Relaxed structures: VWGe2Si2

In VWGe2Si2, every V atom was replaced by Ti, Zr, Nb or Ta. Each began in the structure of VWGe2Si2, and the atoms and the lattice relaxed within its symmetry.

TiWGe2Si2 (Amm2), relaxed in PBE:
{"group": "Amm2", "cell": {"a": 4.647, "b": 4.661, "c": 8.211}, "sites": [["Ge", "2a", 0, 0, 0.6692], ["Ge", "2b", 0.5, 0, 0.1631], ["Si", "2a", 0, 0, 0.3361], ["Si", "2b", 0.5, 0, 0.838], ["Ti", "2a", 0, 0, 0.9979], ["W", "2b", 0.5, 0, 0.4957]]}

NbWGe2Si2 (Amm2), relaxed in r2SCAN:
{"group": "Amm2", "cell": {"a": 4.665, "b": 4.665, "c": 8.157}, "sites": [["Ge", "2a", 0, 0, 0.3338], ["Ge", "2b", 0.5, 0, 0.8349], ["Nb", "2a", 0, 0, 0.0023], ["Si", "2a", 0, 0, 0.6624], ["Si", "2b", 0.5, 0, 0.1628], ["W", "2b", 0.5, 0, 0.5037]]}

NbWGe2Si2 (Amm2), relaxed in PBE:
{"group": "Amm2", "cell": {"a": 4.688, "b": 4.687, "c": 8.23}, "sites": [["Ge", "2a", 0, 0, 0.3335], ["Ge", "2b", 0.5, 0, 0.8348], ["Nb", "2a", 0, 0, 0.0027], ["Si", "2a", 0, 0, 0.6623], ["Si", "2b", 0.5, 0, 0.1625], ["W", "2b", 0.5, 0, 0.5042]]}

TaWGe2Si2 (Amm2), relaxed in r2SCAN:
{"group": "Amm2", "cell": {"a": 4.662, "b": 4.664, "c": 8.134}, "sites": [["Ge", "2a", 0, 0, 0.6661], ["Ge", "2b", 0.5, 0, 0.1652], ["Si", "2a", 0, 0, 0.3372], ["Si", "2b", 0.5, 0, 0.8373], ["Ta", "2a", 0, 0, 0.9977], ["W", "2b", 0.5, 0, 0.4964]]}

TaWGe2Si2 (Amm2), relaxed in PBE:
{"group": "Amm2", "cell": {"a": 4.689, "b": 4.691, "c": 8.211}, "sites": [["Ge", "2a", 0, 0, 0.6663], ["Ge", "2b", 0.5, 0, 0.1655], ["Si", "2a", 0, 0, 0.3374], ["Si", "2b", 0.5, 0, 0.8375], ["Ta", "2a", 0, 0, 0.9973], ["W", "2b", 0.5, 0, 0.496]]}

NbWGe2Si2 (Amm2), held on the lattice of VWGe2Si2, relaxed in r2SCAN:
{"group": "Amm2", "cell": {"a": 4.571, "b": 4.575, "c": 7.977}, "sites": [["Ge", "2a", 0, 0, 0.6671], ["Ge", "2b", 0.5, 0, 0.1661], ["Nb", "2a", 0, 0, 0.9981], ["Si", "2a", 0, 0, 0.3361], ["Si", "2b", 0.5, 0, 0.8356], ["W", "2b", 0.5, 0, 0.497]]}

NbWGe2Si2 (Amm2), held on the lattice of VWGe2Si2, relaxed in PBE:
{"group": "Amm2", "cell": {"a": 4.6, "b": 4.604, "c": 8.059}, "sites": [["Ge", "2a", 0, 0, 0.6673], ["Ge", "2b", 0.5, 0, 0.166], ["Nb", "2a", 0, 0, 0.9978], ["Si", "2a", 0, 0, 0.3362], ["Si", "2b", 0.5, 0, 0.836], ["W", "2b", 0.5, 0, 0.4966]]}
